Hf4N3O (Cmmm)

This crystal was built from Zr4N3O (Cmmm) by replacing Zr by Hf.

r2SCAN: meta-GGA DFT, gave the structure
PBEsol: plane-wave DFT, relaxed for itself

Computing times, on virtual CPUs of a shared AMD EPYC server
Method | k-points | One run
r2SCAN | 7×7×12 | 58 s on 1 CPU
PBEsol | 7×7×12 | 44 s on 1 CPU
r2SCAN+SOC | 7×7×12 | 1.9 min on 2 CPUs
HSE06 | 6×6×10 | 42 s on 6 CPUs
HSE03+SOC | 6×6×10 | 1.9 min on 16 CPUs
One run is the wall time to compute the 8-atom cell from scratch, at fixed geometry with those k-points, plus any analysis of its bands, orbitals and charges, which differs between methods.

The resistivity is only the part that phonons cause in a perfect, ordered crystal, by the Boltzmann equation with harmonic phonons and no thermal expansion. In tests, half of 74 compounds measured 1.1 to 2 times r2SCAN's value, or 1.2 to 2.1 times PBEsol's, in part from their defects. A quarter measured more, carbides often several times as much, and a few about a third less than was computed. Oxides are less sure: in IrO₂, both functionals give only about a quarter of a clean crystal's value. Spin-orbit coupling is left out, and can matter with Hf: in tests with Ta, W, Re, Ir and Pt, leaving it out put the resistivity 4 to 36% low. The mean over directions is the inverse of the mean conductivity, and is near a polycrystal's value.

The crystal is orthorhombic (Cmmm). Its primitive cell in JSON:
{"lattice_angstrom": [[3.1988, -4.5352, 0.0], [3.1988, 4.5352, 0.0], [0.0, 0.0, 3.2149]], "species": ["N", "N", "N", "O", "Hf", "Hf", "Hf", "Hf"], "fractional": [[0.0, 0.0, 0.5], [0.0, 0.5, 0.0], [0.5, 0.0, 0.0], [0.5, 0.5, 0.5], [0.2333, 0.2333, 0.0], [0.7667, 0.7667, 0.0], [0.7593, 0.2407, 0.5], [0.2407, 0.7593, 0.5]]}

Property | r2SCAN | PBEsol
Formation energy (eV/atom) | −1.986 | −1.983
Volume per atom (Å³) | 11.66 | 11.45
Resistivity from phonons at 300 K (mean over directions), in μΩ cm | n/a | 23.2
Bulk modulus (GPa) | n/a | 261

It has no band gap in r2SCAN, and the states at the Fermi level are mainly Hf d. It has none in HSE06 or HSE03+SOC either.

At 0 K, r2SCAN finds an imaginary vibration in a supercell of 128 atoms, which may only come from too few k-points, though PBEsol finds no imaginary vibration in a supercell of 128 atoms.